Relaxed structures: La2Zn2PSbO2

A uniaxial stress strained La2Zn2PSbO2 along [100]. Positive strain is tensile. Indices refer to the conventional cell of the ordered crystal (P4mm). The atoms and the rest of the lattice relaxed, so that the only stress is the imposed one.

La2Zn2PSbO2 (P4mm), relaxed in r2SCAN (our DFT code):
{"group": "P4mm", "cell": {"a": 4.125, "c": 9.294}, "sites": [["La", "1a", 0, 0, 0.992], ["La", "1b", 0.5, 0.5, 0.2506], ["O", "2c", 0, 0.5, 0.1224], ["P", "1b", 0.5, 0.5, 0.8038], ["Sb", "1a", 0, 0, 0.4641], ["Zn", "2c", 0, 0.5, 0.6508]]}

La2Zn2PSbO2 (P4mm), relaxed in PBEsol (our DFT code):
{"group": "P4mm", "cell": {"a": 4.085, "c": 9.113}, "sites": [["La", "1a", 0, 0, 0.9889], ["La", "1b", 0.5, 0.5, 0.2514], ["O", "2c", 0, 0.5, 0.1218], ["P", "1b", 0.5, 0.5, 0.8082], ["Sb", "1a", 0, 0, 0.4608], ["Zn", "2c", 0, 0.5, 0.652]]}

La2Zn2PSbO2 (P4mm), relaxed in GAM (VASP):
{"group": "P4mm", "cell": {"a": 4.161, "c": 9.573}, "sites": [["La", "1a", 0, 0, 0.9953], ["La", "1b", 0.5, 0.5, 0.2479], ["O", "2c", 0, 0.5, 0.1216], ["P", "1b", 0.5, 0.5, 0.8007], ["Sb", "1a", 0, 0, 0.4631], ["Zn", "2c", 0, 0.5, 0.6534]]}

La2Zn2PSbO2 (P4mm), relaxed in r2SCAN+SOC (our DFT code):
{"group": "P4mm", "cell": {"a": 4.124, "c": 9.294}, "sites": [["La", "1a", 0, 0, 0.992], ["La", "1b", 0.5, 0.5, 0.2507], ["O", "2c", 0, 0.5, 0.1224], ["P", "1b", 0.5, 0.5, 0.8038], ["Sb", "1a", 0, 0, 0.4641], ["Zn", "2c", 0, 0.5, 0.6508]]}

La2Zn2PSbO2 (P4mm), relaxed in LDA (CP2K):
{"group": "P4mm", "cell": {"a": 4.065, "c": 9.053}, "sites": [["La", "1a", 0, 0, 0.9873], ["La", "1b", 0.5, 0.5, 0.2529], ["O", "2c", 0, 0.5, 0.1218], ["P", "1b", 0.5, 0.5, 0.8081], ["Sb", "1a", 0, 0, 0.4612], ["Zn", "2c", 0, 0.5, 0.6519]]}

La2Zn2PSbO2 (P4mm), -1.5% uniaxial strain along [100], relaxed in r2SCAN (our DFT code):
{"group": "Pmm2", "cell": {"a": 4.063, "b": 4.131, "c": 9.352}, "sites": [["La", "1a", 0, 0, 0.9913], ["La", "1d", 0.5, 0.5, 0.2512], ["O", "1b", 0, 0.5, 0.1214], ["O", "1c", 0.5, 0, 0.1231], ["P", "1d", 0.5, 0.5, 0.8037], ["Sb", "1a", 0, 0, 0.4644], ["Zn", "1b", 0, 0.5, 0.6505], ["Zn", "1c", 0.5, 0, 0.6514]]}

La2Zn2PSbO2 (P4mm), -1.5% uniaxial strain along [100], relaxed in PBEsol (our DFT code):
{"group": "Pmm2", "cell": {"a": 4.024, "b": 4.094, "c": 9.171}, "sites": [["La", "1a", 0, 0, 0.9882], ["La", "1d", 0.5, 0.5, 0.2518], ["O", "1b", 0, 0.5, 0.1207], ["O", "1c", 0.5, 0, 0.1227], ["P", "1d", 0.5, 0.5, 0.808], ["Sb", "1a", 0, 0, 0.4611], ["Zn", "1b", 0, 0.5, 0.6512], ["Zn", "1c", 0.5, 0, 0.6531]]}

La2Zn2PSbO2 (P4mm), -1.5% uniaxial strain along [100], relaxed in GAM (VASP):
{"group": "Pmm2", "cell": {"a": 4.099, "b": 4.168, "c": 9.623}, "sites": [["La", "1a", 0, 0, 0.9941], ["La", "1d", 0.5, 0.5, 0.2484], ["O", "1b", 0, 0.5, 0.1208], ["O", "1c", 0.5, 0, 0.122], ["P", "1d", 0.5, 0.5, 0.8009], ["Sb", "1a", 0, 0, 0.4635], ["Zn", "1b", 0, 0.5, 0.6534], ["Zn", "1c", 0.5, 0, 0.6539]]}

La2Zn2PSbO2 (P4mm), -1.5% uniaxial strain along [100], relaxed in r2SCAN+SOC (our DFT code):
{"group": "Pmm2", "cell": {"a": 4.062, "b": 4.131, "c": 9.351}, "sites": [["La", "1a", 0, 0, 0.9913], ["La", "1d", 0.5, 0.5, 0.2513], ["O", "1b", 0, 0.5, 0.1215], ["O", "1c", 0.5, 0, 0.1231], ["P", "1d", 0.5, 0.5, 0.8037], ["Sb", "1a", 0, 0, 0.4643], ["Zn", "1b", 0, 0.5, 0.6505], ["Zn", "1c", 0.5, 0, 0.6513]]}

La2Zn2PSbO2 (P4mm), -1.5% uniaxial strain along [100], relaxed in LDA (CP2K):
{"group": "Pmm2", "cell": {"a": 4.004, "b": 4.074, "c": 9.11}, "sites": [["La", "1a", 0, 0, 0.9867], ["La", "1d", 0.5, 0.5, 0.2533], ["O", "1b", 0, 0.5, 0.1206], ["O", "1c", 0.5, 0, 0.1228], ["P", "1d", 0.5, 0.5, 0.8079], ["Sb", "1a", 0, 0, 0.4616], ["Zn", "1b", 0, 0.5, 0.6512], ["Zn", "1c", 0.5, 0, 0.6529]]}

La2Zn2PSbO2 (P4mm), +1.5% uniaxial strain along [100], relaxed in r2SCAN (our DFT code):
{"group": "Pmm2", "cell": {"a": 4.119, "b": 4.187, "c": 9.237}, "sites": [["La", "1a", 0, 0, 0.0073], ["La", "1d", 0.5, 0.5, 0.7499], ["O", "1b", 0, 0.5, 0.8782], ["O", "1c", 0.5, 0, 0.8769], ["P", "1d", 0.5, 0.5, 0.1961], ["Sb", "1a", 0, 0, 0.5361], ["Zn", "1b", 0, 0.5, 0.3494], ["Zn", "1c", 0.5, 0, 0.3491]]}

La2Zn2PSbO2 (P4mm), +1.5% uniaxial strain along [100], relaxed in PBEsol (our DFT code):
{"group": "Pmm2", "cell": {"a": 4.076, "b": 4.146, "c": 9.054}, "sites": [["La", "1a", 0, 0, 0.0106], ["La", "1d", 0.5, 0.5, 0.7492], ["O", "1b", 0, 0.5, 0.8789], ["O", "1c", 0.5, 0, 0.8773], ["P", "1d", 0.5, 0.5, 0.1917], ["Sb", "1a", 0, 0, 0.5394], ["Zn", "1b", 0, 0.5, 0.3487], ["Zn", "1c", 0.5, 0, 0.3471]]}

La2Zn2PSbO2 (P4mm), +1.5% uniaxial strain along [100], relaxed in GAM (VASP):
{"group": "Pmm2", "cell": {"a": 4.154, "b": 4.223, "c": 9.522}, "sites": [["La", "1a", 0, 0, 0.0038], ["La", "1d", 0.5, 0.5, 0.7525], ["O", "1b", 0, 0.5, 0.8786], ["O", "1c", 0.5, 0, 0.8778], ["P", "1d", 0.5, 0.5, 0.1994], ["Sb", "1a", 0, 0, 0.5372], ["Zn", "1b", 0, 0.5, 0.3468], ["Zn", "1c", 0.5, 0, 0.3468]]}

La2Zn2PSbO2 (P4mm), +1.5% uniaxial strain along [100], relaxed in r2SCAN+SOC (our DFT code):
{"group": "Pmm2", "cell": {"a": 4.118, "b": 4.186, "c": 9.237}, "sites": [["La", "1a", 0, 0, 0.0072], ["La", "1d", 0.5, 0.5, 0.7498], ["O", "1b", 0, 0.5, 0.8782], ["O", "1c", 0.5, 0, 0.8768], ["P", "1d", 0.5, 0.5, 0.1962], ["Sb", "1a", 0, 0, 0.5362], ["Zn", "1b", 0, 0.5, 0.3494], ["Zn", "1c", 0.5, 0, 0.3491]]}

La2Zn2PSbO2 (P4mm), +1.5% uniaxial strain along [100], relaxed in LDA (CP2K):
{"group": "Pmm2", "cell": {"a": 4.055, "b": 4.126, "c": 8.992}, "sites": [["La", "1a", 0, 0, 0.0124], ["La", "1d", 0.5, 0.5, 0.7478], ["O", "1b", 0, 0.5, 0.8792], ["O", "1c", 0.5, 0, 0.8772], ["P", "1d", 0.5, 0.5, 0.1919], ["Sb", "1a", 0, 0, 0.5388], ["Zn", "1b", 0, 0.5, 0.3488], ["Zn", "1c", 0.5, 0, 0.347]]}

La2Zn2PSbO2 (P4mm), +3% uniaxial strain along [100], relaxed in r2SCAN (our DFT code):
{"group": "Pmm2", "cell": {"a": 4.114, "b": 4.249, "c": 9.18}, "sites": [["La", "1a", 0, 0, 0.0065], ["La", "1d", 0.5, 0.5, 0.7505], ["O", "1b", 0, 0.5, 0.8786], ["O", "1c", 0.5, 0, 0.8762], ["P", "1d", 0.5, 0.5, 0.1962], ["Sb", "1a", 0, 0, 0.5363], ["Zn", "1b", 0, 0.5, 0.3494], ["Zn", "1c", 0.5, 0, 0.3493]]}

La2Zn2PSbO2 (P4mm), +3% uniaxial strain along [100], relaxed in PBEsol (our DFT code):
{"group": "Pmm2", "cell": {"a": 4.066, "b": 4.208, "c": 8.993}, "sites": [["La", "1a", 0, 0, 0.0106], ["La", "1d", 0.5, 0.5, 0.7501], ["O", "1b", 0, 0.5, 0.8796], ["O", "1c", 0.5, 0, 0.8768], ["P", "1d", 0.5, 0.5, 0.1918], ["Sb", "1a", 0, 0, 0.5393], ["Zn", "1b", 0, 0.5, 0.3493], ["Zn", "1c", 0.5, 0, 0.3455]]}

La2Zn2PSbO2 (P4mm), +3% uniaxial strain along [100], relaxed in GAM (VASP):
{"group": "Pmm2", "cell": {"a": 4.148, "b": 4.286, "c": 9.473}, "sites": [["La", "1a", 0, 0, 0.0032], ["La", "1d", 0.5, 0.5, 0.7534], ["O", "1b", 0, 0.5, 0.8788], ["O", "1c", 0.5, 0, 0.8776], ["P", "1d", 0.5, 0.5, 0.1992], ["Sb", "1a", 0, 0, 0.5373], ["Zn", "1b", 0, 0.5, 0.3465], ["Zn", "1c", 0.5, 0, 0.347]]}

La2Zn2PSbO2 (P4mm), +3% uniaxial strain along [100], relaxed in r2SCAN+SOC (our DFT code):
{"group": "Pmm2", "cell": {"a": 4.113, "b": 4.248, "c": 9.179}, "sites": [["La", "1a", 0, 0, 0.0066], ["La", "1d", 0.5, 0.5, 0.7504], ["O", "1b", 0, 0.5, 0.8786], ["O", "1c", 0.5, 0, 0.8762], ["P", "1d", 0.5, 0.5, 0.1962], ["Sb", "1a", 0, 0, 0.5364], ["Zn", "1b", 0, 0.5, 0.3494], ["Zn", "1c", 0.5, 0, 0.3492]]}

La2Zn2PSbO2 (P4mm), +3% uniaxial strain along [100], relaxed in LDA (CP2K):
{"group": "Pmm2", "cell": {"a": 4.046, "b": 4.187, "c": 8.931}, "sites": [["La", "1a", 0, 0, 0.0122], ["La", "1d", 0.5, 0.5, 0.7485], ["O", "1b", 0, 0.5, 0.8801], ["O", "1c", 0.5, 0, 0.8764], ["P", "1d", 0.5, 0.5, 0.192], ["Sb", "1a", 0, 0, 0.5388], ["Zn", "1b", 0, 0.5, 0.3493], ["Zn", "1c", 0.5, 0, 0.3457]]}

La2Zn2PSbO2 (P4mm), +3% uniaxial strain along [100], other dimensions held, relaxed in r2SCAN (our DFT code):
{"group": "Pmm2", "cell": {"a": 4.125, "b": 4.249, "c": 9.295}, "sites": [["La", "1a", 0, 0, 0.0055], ["La", "1d", 0.5, 0.5, 0.7515], ["O", "1b", 0, 0.5, 0.8785], ["O", "1c", 0.5, 0, 0.8765], ["P", "1d", 0.5, 0.5, 0.1972], ["Sb", "1a", 0, 0, 0.5351], ["Zn", "1b", 0, 0.5, 0.3493], ["Zn", "1c", 0.5, 0, 0.3494]]}

La2Zn2PSbO2 (P4mm), +3% uniaxial strain along [100], other dimensions held, relaxed in PBEsol (our DFT code):
{"group": "Pmm2", "cell": {"a": 4.085, "b": 4.208, "c": 9.114}, "sites": [["La", "1a", 0, 0, 0.0093], ["La", "1d", 0.5, 0.5, 0.7516], ["O", "1b", 0, 0.5, 0.8795], ["O", "1c", 0.5, 0, 0.8773], ["P", "1d", 0.5, 0.5, 0.193], ["Sb", "1a", 0, 0, 0.5378], ["Zn", "1b", 0, 0.5, 0.349], ["Zn", "1c", 0.5, 0, 0.3456]]}

La2Zn2PSbO2 (P4mm), +3% uniaxial strain along [100], other dimensions held, relaxed in GAM (VASP):
{"group": "Pmm2", "cell": {"a": 4.161, "b": 4.286, "c": 9.574}, "sites": [["La", "1a", 0, 0, 0.0022], ["La", "1d", 0.5, 0.5, 0.7544], ["O", "1b", 0, 0.5, 0.8788], ["O", "1c", 0.5, 0, 0.8777], ["P", "1d", 0.5, 0.5, 0.2001], ["Sb", "1a", 0, 0, 0.5362], ["Zn", "1b", 0, 0.5, 0.3464], ["Zn", "1c", 0.5, 0, 0.3472]]}

La2Zn2PSbO2 (P4mm), +3% uniaxial strain along [100], other dimensions held, relaxed in r2SCAN+SOC (our DFT code):
{"group": "Pmm2", "cell": {"a": 4.124, "b": 4.248, "c": 9.294}, "sites": [["La", "1a", 0, 0, 0.0054], ["La", "1d", 0.5, 0.5, 0.7514], ["O", "1b", 0, 0.5, 0.8784], ["O", "1c", 0.5, 0, 0.8765], ["P", "1d", 0.5, 0.5, 0.1973], ["Sb", "1a", 0, 0, 0.5352], ["Zn", "1b", 0, 0.5, 0.3493], ["Zn", "1c", 0.5, 0, 0.3495]]}

La2Zn2PSbO2 (P4mm), +3% uniaxial strain along [100], other dimensions held, relaxed in LDA (CP2K):
{"group": "Pmm2", "cell": {"a": 4.065, "b": 4.187, "c": 9.053}, "sites": [["La", "1a", 0, 0, 0.0109], ["La", "1d", 0.5, 0.5, 0.75], ["O", "1b", 0, 0.5, 0.8798], ["O", "1c", 0.5, 0, 0.8769], ["P", "1d", 0.5, 0.5, 0.1932], ["Sb", "1a", 0, 0, 0.5373], ["Zn", "1b", 0, 0.5, 0.3491], ["Zn", "1c", 0.5, 0, 0.3458]]}
